Relaxed structures: Ca2FeO3Cl

Biaxial strain was applied to a sheet of Ca2FeO3Cl in its plane. Positive strain is tensile. Only the atoms relaxed in the strained cells.

A sheet of Ca2FeO3Cl, spin-polarized, relaxed in PBE (VASP):
14
Lattice="3.8078 0 0 0 3.8078 0 0 0 24.807" pbc="T T F"
Cl 0 1.904 6.45
Ca 1.904 0 7.7
O 0 0 9.206
O 1.904 1.904 9.206
Fe 0 1.904 9.517
Ca 1.904 0 11.107
O 0 1.904 11.447
O 1.904 0 13.36
Ca 0 1.904 13.7
Fe 1.904 0 15.29
O 0 0 15.601
O 1.904 1.904 15.601
Ca 0 1.904 17.107
Cl 1.904 0 18.357

A sheet of Ca2FeO3Cl, -2% biaxial strain in its plane, spin-polarized, relaxed in PBE (VASP):
14
Lattice="3.7316 0 0 0 3.7316 0 0 0 24.807" pbc="T T F"
Cl 0 1.866 6.342
Ca 1.866 0 7.616
O 0 0 9.142
O 1.866 1.866 9.142
Fe 0 1.866 9.475
Ca 1.866 0 11.112
O 0 1.866 11.428
O 1.866 0 13.379
Ca 0 1.866 13.695
Fe 1.866 0 15.332
O 0 0 15.665
O 1.866 1.866 15.665
Ca 0 1.866 17.191
Cl 1.866 0 18.465

A sheet of Ca2FeO3Cl, -1% biaxial strain in its plane, spin-polarized, relaxed in PBE (VASP):
14
Lattice="3.7697 0 0 0 3.7697 0 0 0 24.807" pbc="T T F"
Cl 0 1.885 6.397
Ca 1.885 0 7.659
O 0 0 9.175
O 1.885 1.885 9.175
Fe 0 1.885 9.497
Ca 1.885 0 11.109
O 0 1.885 11.438
O 1.885 0 13.369
Ca 0 1.885 13.698
Fe 1.885 0 15.31
O 0 0 15.631
O 1.885 1.885 15.631
Ca 0 1.885 17.148
Cl 1.885 0 18.41

A sheet of Ca2FeO3Cl, +1% biaxial strain in its plane, spin-polarized, relaxed in PBE (VASP):
14
Lattice="3.8459 0 0 0 3.8459 0 0 0 24.807" pbc="T T F"
Cl 0 1.923 6.497
Ca 1.923 0 7.736
O 0 0 9.232
O 1.923 1.923 9.232
Fe 0 1.923 9.534
Ca 1.923 0 11.106
O 0 1.923 11.455
O 1.923 0 13.352
Ca 0 1.923 13.701
Fe 1.923 0 15.273
O 0 0 15.575
O 1.923 1.923 15.575
Ca 0 1.923 17.071
Cl 1.923 0 18.31

A sheet of Ca2FeO3Cl, +2% biaxial strain in its plane, spin-polarized, relaxed in PBE (VASP):
14
Lattice="3.8839 0 0 0 3.8839 0 0 0 24.807" pbc="T T F"
Cl 0 1.942 6.544
Ca 1.942 0 7.771
O 0 0 9.258
O 1.942 1.942 9.258
Fe 0 1.942 9.555
Ca 1.942 0 11.102
O 0 1.942 11.465
O 1.942 0 13.342
Ca 0 1.942 13.705
Fe 1.942 0 15.252
O 0 0 15.549
O 1.942 1.942 15.549
Ca 0 1.942 17.036
Cl 1.942 0 18.263
